Relaxed structures: Mg2Cd3Se5

In Mg2Cd3Se5, a fraction x of the Se atoms was replaced by S. Every composition used one cell of 10 atoms with 5 of these sites, and the atoms and the lattice relaxed.

Mg2Cd3Se5 (Cm), relaxed in PBEsol:
{"group": "Cm", "cell": {"a": 14.135, "b": 4.27, "c": 10.415, "beta": 119.7}, "sites": [["Cd", "2a", 0.0004, 0, 0.9995], ["Cd", "2a", 0.197, 0, 0.7949], ["Cd", "2a", 0.3024, 0.5, 0.2045], ["Mg", "2a", 0.1014, 0.5, 0.402], ["Mg", "2a", 0.3989, 0, 0.6002], ["Se", "2a", 0.1009, 0.5, 0.1547], ["Se", "2a", 0.1999, 0, 0.5435], ["Se", "2a", 0.2985, 0.5, 0.9493], ["Se", "2a", 0.4059, 0, 0.358], ["Se", "2a", 0.4948, 0.5, 0.7434]]}

Mg2Cd3Se3S2 (Cm), relaxed in PBEsol:
{"group": "Cm", "cell": {"a": 13.892, "b": 4.191, "c": 10.223, "beta": 119.78}, "sites": [["Cd", "2a", 0.0034, 0, 0.0004], ["Cd", "2a", 0.1908, 0, 0.7896], ["Cd", "2a", 0.2973, 0.5, 0.2065], ["Mg", "2a", 0.101, 0.5, 0.3893], ["Mg", "2a", 0.4074, 0, 0.6148], ["S", "2a", 0.098, 0.5, 0.148], ["S", "2a", 0.4954, 0.5, 0.7478], ["Se", "2a", 0.2014, 0, 0.5401], ["Se", "2a", 0.2981, 0.5, 0.9501], ["Se", "2a", 0.4074, 0, 0.3634]]}

Mg2Cd3Se3S2 (Cm), relaxed in r2SCAN:
{"group": "Cm", "cell": {"a": 13.98, "b": 4.211, "c": 10.29, "beta": 119.74}, "sites": [["Cd", "2a", 0.2021, 0, 0.7926], ["Cd", "2a", 0.31, 0.5, 0.2118], ["Cd", "2a", 0.4969, 0.5, 0.9997], ["Mg", "2a", 0.0933, 0.5, 0.3864], ["Mg", "2a", 0.3983, 0, 0.6096], ["S", "2a", 0.0062, 0, 0.254], ["S", "2a", 0.4016, 0, 0.8499], ["Se", "2a", 0.0907, 0.5, 0.6348], ["Se", "2a", 0.2025, 0, 0.0502], ["Se", "2a", 0.2983, 0.5, 0.461]]}

Mg2Cd3Se2S3 (Cm), relaxed in r2SCAN:
{"group": "Cm", "cell": {"a": 13.815, "b": 4.177, "c": 10.212, "beta": 119.68}, "sites": [["Cd", "2a", 0.2012, 0, 0.7971], ["Cd", "2a", 0.3094, 0.5, 0.205], ["Cd", "2a", 0.4975, 0.5, 0.9983], ["Mg", "2a", 0.1027, 0.5, 0.4146], ["Mg", "2a", 0.3893, 0, 0.5847], ["S", "2a", 0.1984, 0, 0.5442], ["S", "2a", 0.2978, 0.5, 0.9486], ["S", "2a", 0.4083, 0, 0.3578], ["Se", "2a", 0.1046, 0.5, 0.1639], ["Se", "2a", 0.4909, 0.5, 0.7358]]}

Mg2Cd3S5 (Cm), relaxed in PBEsol:
{"group": "Cm", "cell": {"a": 13.503, "b": 4.079, "c": 9.95, "beta": 119.72}, "sites": [["Cd", "2a", 0.0001, 0, 0.9995], ["Cd", "2a", 0.196, 0, 0.7933], ["Cd", "2a", 0.3033, 0.5, 0.2059], ["Mg", "2a", 0.1021, 0.5, 0.4022], ["Mg", "2a", 0.3987, 0, 0.5998], ["S", "2a", 0.1011, 0.5, 0.1558], ["S", "2a", 0.2, 0, 0.5422], ["S", "2a", 0.2977, 0.5, 0.9492], ["S", "2a", 0.4077, 0, 0.3601], ["S", "2a", 0.4933, 0.5, 0.742]]}

Mg2Cd3S5 (Cm), relaxed in r2SCAN:
{"group": "Cm", "cell": {"a": 13.578, "b": 4.099, "c": 10.022, "beta": 119.61}, "sites": [["Cd", "2a", 0, 0, 0.9994], ["Cd", "2a", 0.1951, 0, 0.7919], ["Cd", "2a", 0.304, 0.5, 0.2069], ["Mg", "2a", 0.1028, 0.5, 0.4026], ["Mg", "2a", 0.3983, 0, 0.5992], ["S", "2a", 0.1013, 0.5, 0.1573], ["S", "2a", 0.2002, 0, 0.5408], ["S", "2a", 0.2971, 0.5, 0.9491], ["S", "2a", 0.4096, 0, 0.3625], ["S", "2a", 0.4916, 0.5, 0.7403]]}
